Relaxed structures: NaAcPb2S4

In NaAcPb2S4, a fraction x of the S atoms was replaced by Se. Every composition used one cell of 8 atoms with 4 of these sites, and the atoms and the lattice relaxed.

NaAcPb2S4 (I4/mmm), relaxed in optB88-vdW (VASP):
{"group": "I4/mmm", "cell": {"a": 5.978, "c": 11.99}, "sites": [["Ac", "2b", 0, 0, 0.5], ["Na", "2a", 0, 0, 0], ["Pb", "4d", 0, 0.5, 0.25], ["S", "4c", 0, 0.5, 0], ["S", "4e", 0, 0, 0.2508]]}

NaAcPb2SeS3 (Immm), relaxed in PBEsol (our DFT code):
{"group": "Immm", "cell": {"a": 5.928, "b": 6.026, "c": 11.981}, "sites": [["Ac", "2c", 0, 0, 0.5], ["Na", "2a", 0, 0, 0], ["Pb", "4j", 0, 0.5, 0.2456], ["S", "2d", 0, 0.5, 0], ["S", "4i", 0, 0, 0.2532], ["Se", "2b", 0, 0.5, 0.5]]}

NaAcPb2Se2S2 (Imm2), relaxed in r2SCAN (our DFT code):
{"group": "Imm2", "cell": {"a": 6.048, "b": 6.14, "c": 12.229}, "sites": [["Ac", "2a", 0, 0, 0.494], ["Na", "2a", 0, 0, 0.0077], ["Pb", "2b", 0, 0.5, 0.24], ["Pb", "2b", 0, 0.5, 0.7493], ["S", "2a", 0, 0, 0.2516], ["S", "2b", 0, 0.5, 0.0039], ["Se", "2a", 0, 0, 0.7501], ["Se", "2b", 0, 0.5, 0.5036]]}

NaAcPb2Se2S2 (Imm2), relaxed in PBEsol (our DFT code):
{"group": "Imm2", "cell": {"a": 5.982, "b": 6.072, "c": 12.057}, "sites": [["Ac", "2a", 0, 0, 0.4941], ["Na", "2a", 0, 0, 0.0075], ["Pb", "2b", 0, 0.5, 0.2428], ["Pb", "2b", 0, 0.5, 0.7524], ["S", "2a", 0, 0, 0.2514], ["S", "2b", 0, 0.5, 0.0004], ["Se", "2a", 0, 0, 0.751], ["Se", "2b", 0, 0.5, 0.5005]]}

NaAcPb2Se2S2 (Imm2), relaxed in optB88-vdW (VASP):
{"group": "Imm2", "cell": {"a": 6.053, "b": 6.143, "c": 12.196}, "sites": [["Ac", "2a", 0, 0, 0.494], ["Na", "2a", 0, 0, 0.0078], ["Pb", "2b", 0, 0.5, 0.2428], ["Pb", "2b", 0, 0.5, 0.7525], ["S", "2a", 0, 0, 0.251], ["S", "2b", 0, 0.5, 0.0002], ["Se", "2a", 0, 0, 0.7516], ["Se", "2b", 0, 0.5, 0.5003]]}

NaAcPb2Se2S2 (Imm2), relaxed in r2SCAN+rVV10 (VASP):
{"group": "Imm2", "cell": {"a": 6.023, "b": 6.111, "c": 12.13}, "sites": [["Ac", "2a", 0, 0, 0.4941], ["Na", "2a", 0, 0, 0.0067], ["Pb", "2b", 0, 0.5, 0.2421], ["Pb", "2b", 0, 0.5, 0.7516], ["S", "2a", 0, 0, 0.2504], ["S", "2b", 0, 0.5, 0.0016], ["Se", "2a", 0, 0, 0.7519], ["Se", "2b", 0, 0.5, 0.5016]]}

NaAcPb2Se3S (Immm), relaxed in PBEsol (our DFT code):
{"group": "Immm", "cell": {"a": 6.033, "b": 6.114, "c": 12.152}, "sites": [["Ac", "2c", 0, 0, 0.5], ["Na", "2a", 0, 0, 0], ["Pb", "4j", 0, 0.5, 0.2447], ["S", "2d", 0, 0.5, 0], ["Se", "2b", 0, 0.5, 0.5], ["Se", "4i", 0, 0, 0.2479]]}

NaAcPb2Se4 (I4/mmm), relaxed in PBEsol (our DFT code):
{"group": "I4/mmm", "cell": {"a": 6.129, "c": 12.27}, "sites": [["Ac", "2b", 0, 0, 0.5], ["Na", "2a", 0, 0, 0], ["Pb", "4d", 0, 0.5, 0.25], ["Se", "4c", 0, 0.5, 0], ["Se", "4e", 0, 0, 0.2495]]}

NaAcPb2Se4 (I4/mmm), relaxed in r2SCAN+rVV10 (VASP):
{"group": "I4/mmm", "cell": {"a": 6.17, "c": 12.344}, "sites": [["Ac", "2b", 0, 0, 0.5], ["Na", "2a", 0, 0, 0], ["Pb", "4d", 0, 0.5, 0.25], ["Se", "4c", 0, 0.5, 0], ["Se", "4e", 0, 0, 0.2487]]}
